Relaxed structures: Ga2SbBi

In Ga2SbBi, every Bi atom was replaced by P or As. Each began in the structure of Ga2SbBi, and the atoms and the lattice relaxed within its symmetry.

Ga2SbBi (I-42d), relaxed in r2SCAN-L (VASP):
{"group": "I-42d", "cell": {"a": 6.274, "c": 12.51}, "sites": [["Bi", "4a", 0, 0, 0], ["Ga", "8d", 0.2386, 0.75, 0.625], ["Sb", "4b", 0, 0, 0.5]]}

Ga2SbAs (I-42d), relaxed in PBEsol (our DFT code):
{"group": "I-42d", "cell": {"a": 5.89, "c": 11.733}, "sites": [["As", "4a", 0, 0, 0], ["Ga", "8d", 0.2253, 0.75, 0.125], ["Sb", "4b", 0, 0, 0.5]]}

Ga2SbAs (I-42d), relaxed in LDA (GPAW):
{"group": "I-42d", "cell": {"a": 5.845, "c": 11.648}, "sites": [["As", "4a", 0, 0, 0], ["Ga", "8d", 0.227, 0.75, 0.125], ["Sb", "4b", 0, 0, 0.5]]}

Ga2SbAs (I-42d), relaxed in r2SCAN-L (VASP):
{"group": "I-42d", "cell": {"a": 5.911, "c": 11.797}, "sites": [["As", "4a", 0, 0, 0], ["Ga", "8d", 0.2258, 0.75, 0.125], ["Sb", "4b", 0, 0, 0.5]]}
